Relaxed structures: Ca2LaRuO6

In Ca2LaRuO6, one Ru atom in 4 was replaced by Mn, Fe or Ir. All runs used one cell of 40 atoms, in which the atoms and the lattice relaxed.

Ca2LaRuO6 (R-3), spin-polarized, relaxed in r2SCAN (VASP):
{"group": "R-3", "cell": {"a": 5.92, "c": 13.903}, "sites": [["Ca", "6c", 0, 0, 0.2782], ["La", "3a", 0, 0, 0], ["O", "18f", 0.0289, 0.2817, 0.5833], ["Ru", "3b", 0, 0, 0.5]]}

Ca2LaRuO6 (R-3), spin-polarized, relaxed in LDA (GPAW):
{"group": "R-3", "cell": {"a": 5.831, "c": 13.627}, "sites": [["Ca", "6c", 0, 0, 0.2789], ["La", "3a", 0, 0, 0], ["O", "18f", 0.0261, 0.2801, 0.5835], ["Ru", "3b", 0, 0, 0.5]]}

Fe substituting for Ru in Ca2LaRuO6 (R-3), 1 in 4, spin-polarized, relaxed in r2SCAN (VASP):
{"group": "R-3", "cell": {"a": 11.799, "c": 13.794}, "sites": [["Ca", "6c", 0, 0, 0.2819], ["Ca", "18f", 0.0034, 0.5018, 0.2755], ["Fe", "3b", 0, 0, 0.5], ["La", "3a", 0, 0, 0], ["La", "9e", 0, 0.5, 0], ["O", "18f", 0.0152, 0.3739, 0.4161], ["O", "18f", 0.0201, 0.8809, 0.4204], ["O", "18f", 0.0254, 0.8195, 0.7501], ["O", "18f", 0.0395, 0.1937, 0.9175], ["Ru", "9d", 0, 0.5, 0.5]]}

Fe substituting for Ru in Ca2LaRuO6 (R-3), 1 in 4, spin-polarized, relaxed in PBEsol (VASP):
{"group": "R-3", "cell": {"a": 11.729, "c": 13.698}, "sites": [["Ca", "6c", 0, 0, 0.2831], ["Ca", "18f", 0.0038, 0.5018, 0.2762], ["Fe", "3b", 0, 0, 0.5], ["La", "3a", 0, 0, 0], ["La", "9e", 0, 0.5, 0], ["O", "18f", 0.0147, 0.3733, 0.4159], ["O", "18f", 0.0204, 0.8806, 0.4201], ["O", "18f", 0.0255, 0.8199, 0.7497], ["O", "18f", 0.0391, 0.1936, 0.9178], ["Ru", "9d", 0, 0.5, 0.5]]}

Ir substituting for Ru in Ca2LaRuO6 (R-3), 1 in 4, spin-polarized, relaxed in PBEsol (VASP) (doubtful):
{"group": "R-3", "cell": {"a": 11.782, "c": 13.801}, "sites": [["Ca", "6c", 0, 0, 0.2787], ["Ca", "18f", 0.001, 0.5002, 0.7207], ["Ir", "3b", 0, 0, 0.5], ["La", "3a", 0, 0, 0], ["La", "9e", 0, 0.5, 0], ["O", "18f", 0.0143, 0.8722, 0.4159], ["O", "18f", 0.0145, 0.3737, 0.4161], ["O", "18f", 0.0257, 0.8188, 0.7499], ["O", "18f", 0.04, 0.1921, 0.9169], ["Ru", "9d", 0, 0.5, 0.5]]}

Ir substituting for Ru in Ca2LaRuO6 (R-3), 1 in 4, spin-polarized, relaxed in LDA (GPAW) (doubtful):
{"group": "R-3", "cell": {"a": 11.672, "c": 13.604}, "sites": [["Ca", "6c", 0, 0, 0.2772], ["Ca", "18f", 0.0015, 0.5002, 0.7207], ["Ir", "3b", 0, 0, 0.5], ["La", "3a", 0, 0, 0], ["La", "9e", 0, 0.5, 0], ["O", "18f", 0.0128, 0.8727, 0.4163], ["O", "18f", 0.0139, 0.3737, 0.4162], ["O", "18f", 0.0263, 0.8196, 0.7501], ["O", "18f", 0.0395, 0.1927, 0.9166], ["Ru", "9d", 0, 0.5, 0.5]]}
